Relaxed structures: TiMoC2

Films of TiMoC2 with (10-10) faces were cut to different thicknesses. Each has the bulk's composition, and bare surfaces. Indices refer to the conventional cell of the ordered crystal (R-3m). On the cubic axes of the simpler crystal in which Ti and Mo aren't told apart, (10-10) is of the type {211}. The in-plane lattice was held at the bulk's, and all atoms relaxed.

The (10-10) surface of TiMoC2 (R-3m), 3.5 Å film, relaxed in r2SCAN (VASP):
16
Lattice="15.1477 0 0 0 3.0555 0 0 0 15.6268" pbc="T T F"
C 1.8 0 6.589
Ti 10.515 1.528 6.725
C 9.167 0 6.84
C 12.927 1.528 6.828
Mo 3.125 1.528 6.897
C 5.387 1.528 7.13
Ti 15.131 1.528 7.173
Mo 7.459 1.528 7.526
Mo 12.738 0 8.1
Ti 5.066 0 8.454
C 14.81 0 8.497
Mo 1.924 0 8.73
C 7.27 0 8.799
C 11.03 1.528 8.787
Ti 9.682 0 8.902
C 3.249 1.528 9.038

The (10-10) surface of TiMoC2 (R-3m), 3.5 Å film, relaxed in PBEsol (Quantum ESPRESSO):
16
Lattice="15.0109 0 0 0 3.0303 0 0 0 15.6268" pbc="T T F"
C 1.77 0 6.607
Ti 10.41 1.515 6.733
C 9.046 0 6.848
C 12.813 1.515 6.828
Mo 3.107 1.515 6.899
C 5.332 1.515 7.121
Ti 14.996 1.515 7.177
Mo 7.407 1.515 7.52
Mo 12.608 0 8.107
Ti 5.018 0 8.45
C 14.682 0 8.506
Mo 1.896 0 8.728
C 7.201 0 8.799
C 10.968 1.515 8.779
Ti 9.605 0 8.894
C 3.234 1.515 9.02

The (10-10) surface of TiMoC2 (R-3m), 4.4 Å film, relaxed in r2SCAN (VASP):
20
Lattice="15.1477 0 0 0 3.0555 0 0 0 16.5024" pbc="T T F"
C 6.406 1.528 6.573
C 13.725 1.528 6.583
Mo 2.494 1.528 6.699
Ti 10.101 1.528 6.833
Ti 5.258 0 7.125
Mo 12.746 0 7.283
C 1.311 0 7.387
C 8.938 0 7.432
C 3.805 1.528 8.059
Ti 0 1.528 8.251
Mo 7.574 1.528 8.251
C 11.343 1.528 8.444
C 6.209 0 9.071
C 13.837 0 9.115
Mo 2.402 0 9.219
Ti 9.889 0 9.378
Ti 5.047 1.528 9.67
Mo 12.654 1.528 9.804
C 1.422 1.528 9.92
C 8.742 1.528 9.929

The (10-10) surface of TiMoC2 (R-3m), 4.4 Å film, relaxed in PBEsol (Quantum ESPRESSO):
20
Lattice="15.0109 0 0 0 3.0303 0 0 0 16.5024" pbc="T T F"
C 6.332 1.515 6.588
C 13.614 1.515 6.605
Mo 2.467 1.515 6.695
Ti 10.006 1.515 6.814
Ti 5.182 0 7.179
Mo 12.616 0 7.329
C 1.287 0 7.367
C 8.837 0 7.415
C 3.771 1.515 8.084
Ti 0 1.515 8.251
Mo 7.505 1.515 8.251
C 11.24 1.515 8.419
C 6.174 0 9.088
C 13.724 0 9.135
Mo 2.395 0 9.174
Ti 9.829 0 9.324
Ti 5.005 1.515 9.688
Mo 12.544 1.515 9.807
C 1.397 1.515 9.897
C 8.679 1.515 9.914

The (10-10) surface of TiMoC2 (R-3m), 5.3 Å film, relaxed in r2SCAN (VASP):
24
Lattice="15.1477 0 0 0 3.0555 0 0 0 17.378" pbc="T T F"
C 13.661 1.528 6.53
C 6.336 1.528 6.636
Mo 2.571 1.528 6.718
Ti 10.108 1.528 6.799
C 1.35 0 7.195
Ti 5.209 0 7.378
C 8.948 0 7.391
Mo 12.773 0 7.367
Ti 0.035 1.528 7.993
Mo 7.57 1.528 8.077
C 3.802 1.528 8.234
C 11.328 1.528 8.367
C 13.918 0 9.011
C 6.297 0 9.144
Mo 2.528 0 9.301
Ti 10.064 0 9.385
C 1.151 1.528 9.987
Ti 4.889 1.528 10
Mo 12.473 1.528 10.011
C 8.748 1.528 10.183
Ti 15.138 0 10.579
C 3.763 0 10.742
Mo 7.527 0 10.66
C 11.585 0 10.848

The (10-10) surface of TiMoC2 (R-3m), 5.3 Å film, relaxed in PBEsol (Quantum ESPRESSO):
24
Lattice="15.0109 0 0 0 3.0303 0 0 0 17.378" pbc="T T F"
C 6.282 1.515 6.649
C 13.539 1.515 6.552
Mo 2.52 1.515 6.733
Ti 9.998 1.515 6.787
C 1.311 0 7.208
Ti 5.155 0 7.394
C 8.849 0 7.389
Mo 12.629 0 7.398
Ti 0.008 1.515 8.038
Mo 7.505 1.515 8.122
C 3.777 1.515 8.235
C 11.217 1.515 8.35
C 13.801 0 9.028
C 6.231 0 9.143
Mo 2.503 0 9.256
Ti 9.999 0 9.34
C 1.159 1.515 9.989
Ti 4.852 1.515 9.984
Mo 12.389 1.515 9.98
C 8.697 1.515 10.17
Ti 0.01 0 10.591
Mo 7.487 0 10.645
C 3.725 0 10.729
C 11.479 0 10.826
